Relaxed structures: Pd2Au2Al

In Pd2Au2Al, every Au atom was replaced by Ni or Pt. Each began in the structure of Pd2Au2Al, and the atoms and the lattice relaxed within its symmetry.

Pd2Au2Al (I4/mmm), relaxed in PBEsol (VASP):
{"group": "I4/mmm", "cell": {"a": 2.911, "c": 17.999}, "sites": [["Al", "2a", 0, 0, 0], ["Au", "4e", 0, 0, 0.1944], ["Pd", "4e", 0, 0, 0.4155]]}

Pd2Au2Al (I4/mmm), relaxed in SCAN+rVV10 (VASP):
{"group": "I4/mmm", "cell": {"a": 2.899, "c": 18.067}, "sites": [["Al", "2a", 0, 0, 0], ["Au", "4e", 0, 0, 0.1942], ["Pd", "4e", 0, 0, 0.4164]]}

Pd2Ni2Al (I4/mmm), spin-polarized, relaxed in PBEsol (VASP):
{"group": "I4/mmm", "cell": {"a": 2.94, "c": 14.666}, "sites": [["Al", "2a", 0, 0, 0], ["Ni", "4e", 0, 0, 0.2121], ["Pd", "4e", 0, 0, 0.3979]]}

Pd2Ni2Al (I4/mmm), spin-polarized, relaxed in SCAN+rVV10 (VASP):
{"group": "I4/mmm", "cell": {"a": 2.927, "c": 14.693}, "sites": [["Al", "2a", 0, 0, 0], ["Ni", "4e", 0, 0, 0.2127], ["Pd", "4e", 0, 0, 0.3985]]}

Pd2Pt2Al (I4/mmm), relaxed in PBEsol (VASP):
{"group": "I4/mmm", "cell": {"a": 2.816, "c": 18.205}, "sites": [["Al", "2a", 0, 0, 0], ["Pd", "4e", 0, 0, 0.4122], ["Pt", "4e", 0, 0, 0.1976]]}

Pd2Pt2Al (I4/mmm), relaxed in SCAN+rVV10 (VASP):
{"group": "I4/mmm", "cell": {"a": 2.786, "c": 18.377}, "sites": [["Al", "2a", 0, 0, 0], ["Pd", "4e", 0, 0, 0.4128], ["Pt", "4e", 0, 0, 0.1978]]}

Pd2Pt2Al (I4/mmm), held on the lattice of Pd2Au2Al, relaxed in r2SCAN (VASP):
{"group": "I4/mmm", "cell": {"a": 2.931, "c": 18.207}, "sites": [["Al", "2a", 0, 0, 0], ["Pd", "4e", 0, 0, 0.4141], ["Pt", "4e", 0, 0, 0.1981]]}

Pd2Pt2Al (I4/mmm), held on the lattice of Pd2Au2Al, relaxed in PBEsol (VASP):
{"group": "I4/mmm", "cell": {"a": 2.911, "c": 18.0}, "sites": [["Al", "2a", 0, 0, 0], ["Pd", "4e", 0, 0, 0.4127], ["Pt", "4e", 0, 0, 0.1982]]}

Pd2Pt2Al (I4/mmm), held on the lattice of Pd2Au2Al, relaxed in SCAN+rVV10 (VASP):
{"group": "I4/mmm", "cell": {"a": 2.899, "c": 18.065}, "sites": [["Al", "2a", 0, 0, 0], ["Pd", "4e", 0, 0, 0.4137], ["Pt", "4e", 0, 0, 0.1987]]}
